Relaxed structures: Ba3Zr2PbO9

In Ba3Zr2PbO9, a fraction x of the Zr atoms was replaced by Sn. Every composition used one cell of 15 atoms with 2 of these sites, and the atoms and the lattice relaxed.

Ba3ZrSnPbO9 (P3m1), relaxed in PBEsol:
{"group": "P3m1", "cell": {"a": 5.924, "c": 7.26}, "sites": [["Ba", "1a", 0, 0, 0.9957], ["Ba", "1b", "1/3", "2/3", 0.3385], ["Ba", "1c", "2/3", "1/3", 0.6653], ["O", "3d", 0.0012, 0.5006, 0.9992], ["O", "3d", 0.1707, 0.3414, 0.6722], ["O", "3d", 0.3405, 0.1702, 0.3286], ["Pb", "1a", 0, 0, 0.4997], ["Sn", "1b", "1/3", "2/3", 0.8394], ["Zr", "1c", "2/3", "1/3", 0.1614]]}

Ba3ZrSnPbO9 (P3m1), relaxed in r2SCAN:
{"group": "P3m1", "cell": {"a": 5.946, "c": 7.286}, "sites": [["Ba", "1a", 0, 0, 0.9962], ["Ba", "1b", "1/3", "2/3", 0.338], ["Ba", "1c", "2/3", "1/3", 0.6654], ["O", "3d", 0.0023, 0.5011, 0.9986], ["O", "3d", 0.1708, 0.3416, 0.6723], ["O", "3d", 0.3396, 0.1698, 0.3291], ["Pb", "1a", 0, 0, 0.5005], ["Sn", "1b", "1/3", "2/3", 0.8387], ["Zr", "1c", "2/3", "1/3", 0.1613]]}

Ba3ZrSnPbO9 (P3m1), relaxed in r2SCAN+rVV10:
{"group": "P3m1", "cell": {"a": 5.926, "c": 7.263}, "sites": [["Ba", "1a", 0, 0, 0.9965], ["Ba", "1b", "1/3", "2/3", 0.3378], ["Ba", "1c", "2/3", "1/3", 0.6652], ["O", "3d", 0.0024, 0.5012, 0.9985], ["O", "3d", 0.1708, 0.3415, 0.6723], ["O", "3d", 0.3394, 0.1697, 0.3292], ["Pb", "1a", 0, 0, 0.5006], ["Sn", "1b", "1/3", "2/3", 0.8385], ["Zr", "1c", "2/3", "1/3", 0.1613]]}

Ba3Sn2PbO9 (P-3m1), relaxed in r2SCAN+rVV10:
{"group": "P-3m1", "cell": {"a": 5.894, "c": 7.223}, "sites": [["Ba", "1a", 0, 0, 0], ["Ba", "2d", "1/3", "2/3", 0.3347], ["O", "3e", 0, 0.5, 0], ["O", "6i", 0.1706, 0.3412, 0.6726], ["Pb", "1b", 0, 0, 0.5], ["Sn", "2d", "1/3", "2/3", 0.8391]]}
